Relaxed structures: RhCu2Al3

Films of RhCu2Al3 were cut with (110) or (101) faces. Each has the bulk's composition, and bare surfaces. Indices refer to the conventional cell of the ordered crystal (P4/mmm). On the cubic axes of the simpler crystal in which Cu and Rh aren't told apart, (110) is of the type {110} and (101) is of the type {310}. The in-plane lattice was held at the bulk's, and all atoms relaxed.

The (110) surface of RhCu2Al3 (P4/mmm), 10.7 Å film, relaxed in r2SCAN:
30
Lattice="8.7156 0 0 0 4.238 0 0 0 21.5333" pbc="T T F"
Al 1.429 0 6.427
Al 7.286 0 6.427
Al 4.358 0 6.475
Cu 2.895 2.119 6.534
Cu 5.821 2.119 6.534
Rh 0 2.119 6.608
Al 1.43 2.119 8.605
Al 4.358 2.119 8.589
Al 7.286 2.119 8.605
Rh 0 0 8.688
Cu 2.885 0 8.67
Cu 5.831 0 8.67
Al 1.44 0 10.767
Al 4.358 0 10.767
Al 7.276 0 10.767
Rh 0 2.119 10.767
Cu 2.916 2.119 10.767
Cu 5.799 2.119 10.767
Rh 0 0 12.846
Cu 2.885 0 12.863
Cu 5.831 0 12.863
Al 1.43 2.119 12.928
Al 4.358 2.119 12.944
Al 7.286 2.119 12.928
Rh 0 2.119 14.925
Cu 2.895 2.119 14.999
Cu 5.821 2.119 14.999
Al 1.429 0 15.106
Al 4.358 0 15.058
Al 7.286 0 15.106

The (110) surface of RhCu2Al3 (P4/mmm), 10.7 Å film, relaxed in PBEsol:
30
Lattice="8.6078 0 0 0 4.2583 0 0 0 21.5333" pbc="T T F"
Al 1.412 0 6.409
Al 4.304 0 6.442
Al 7.196 0 6.409
Cu 2.861 2.129 6.508
Cu 5.747 2.129 6.508
Rh 0 2.129 6.608
Al 1.421 2.129 8.604
Al 4.304 2.129 8.575
Al 7.187 2.129 8.604
Rh 0 0 8.682
Cu 2.856 0 8.66
Cu 5.752 0 8.66
Al 1.428 0 10.767
Al 4.304 0 10.767
Al 7.179 0 10.767
Rh 0 2.129 10.767
Cu 2.889 2.129 10.767
Cu 5.719 2.129 10.767
Rh 0 0 12.851
Cu 2.856 0 12.873
Cu 5.752 0 12.873
Al 1.421 2.129 12.93
Al 7.187 2.129 12.93
Al 4.304 2.129 12.958
Rh 0 2.129 14.925
Cu 2.861 2.129 15.026
Cu 5.747 2.129 15.026
Al 1.412 0 15.125
Al 4.304 0 15.091
Al 7.196 0 15.125

The (101) surface of RhCu2Al3 (P4/mmm), 11.4 Å film, relaxed in r2SCAN:
24
Lattice="9.2161 0 0 0 2.9967 0 0 0 23.4413" pbc="T T F"
Al 0.728 1.498 6.599
Cu 5.472 0 6.687
Al 3.556 1.498 7.253
Rh 8.225 0 7.539
Cu 1.764 0 8.381
Al 6.353 1.498 8.405
Cu 4.38 0 9.329
Al 9.047 1.498 9.358
Rh 7.189 0 10.345
Al 2.547 1.498 10.295
Al 5.3 1.498 11.208
Cu 0.7 0 11.287
Cu 3.441 0 12.154
Al 8.057 1.498 12.234
Rh 6.168 0 13.096
Al 1.594 1.498 13.146
Cu 8.977 0 14.112
Al 4.31 1.498 14.083
Al 7.004 1.498 15.036
Cu 2.377 0 15.06
Rh 5.132 0 15.903
Al 0.585 1.498 16.188
Cu 7.886 0 16.754
Al 3.413 1.498 16.843

The (101) surface of RhCu2Al3 (P4/mmm), 11.4 Å film, relaxed in PBEsol:
24
Lattice="9.1192 0 0 0 3.011 0 0 0 23.4413" pbc="T T F"
Al 0.742 1.506 6.594
Cu 5.454 0 6.696
Al 3.526 1.506 7.216
Rh 8.151 0 7.548
Cu 1.761 0 8.39
Al 6.298 1.506 8.416
Cu 4.34 0 9.303
Al 8.969 1.506 9.363
Al 2.532 1.506 10.289
Rh 7.125 0 10.353
Al 5.241 1.506 11.198
Cu 0.702 0 11.292
Cu 3.396 0 12.149
Al 7.976 1.506 12.243
Rh 6.092 0 13.089
Al 1.566 1.506 13.153
Cu 8.877 0 14.138
Al 4.247 1.506 14.078
Al 6.919 1.506 15.025
Cu 2.336 0 15.051
Rh 5.065 0 15.893
Al 0.571 1.506 16.226
Cu 7.763 0 16.746
Al 3.356 1.506 16.847
